Relaxed structures: CaPdO3

In CaPdO3, a fraction x of the Ca atoms was replaced by Sr. Every composition used one cell of 10 atoms with 2 of these sites, and the atoms and the lattice relaxed.

SrCaPd2O6 (Amm2), relaxed in PBEsol (our DFT code):
{"group": "Amm2", "cell": {"a": 7.456, "b": 3.13, "c": 9.911}, "sites": [["Ca", "2a", 0, 0, 0.7469], ["O", "2a", 0, 0, 0.0779], ["O", "2b", 0.5, 0, 0.9307], ["O", "4c", 0.199, 0, 0.3724], ["O", "4c", 0.2871, 0, 0.6258], ["Pd", "4c", 0.2455, 0, 0.9999], ["Sr", "2b", 0.5, 0, 0.2482]]}

SrPdO3 (Cmcm), relaxed in PBEsol (our DFT code):
{"group": "Cmcm", "cell": {"a": 3.162, "b": 10.117, "c": 7.537}, "sites": [["O", "4c", 0, 0.0695, 0.25], ["O", "8f", 0, 0.3769, 0.043], ["Pd", "4a", 0, 0, 0], ["Sr", "4c", 0, 0.2493, 0.75]]}

SrPdO3 (Cmcm), relaxed in LDA (VASP):
{"group": "Cmcm", "cell": {"a": 3.136, "b": 10.019, "c": 7.474}, "sites": [["O", "4c", 0, 0.069, 0.25], ["O", "8f", 0, 0.3768, 0.0428], ["Pd", "4a", 0, 0, 0], ["Sr", "4c", 0, 0.2483, 0.75]]}
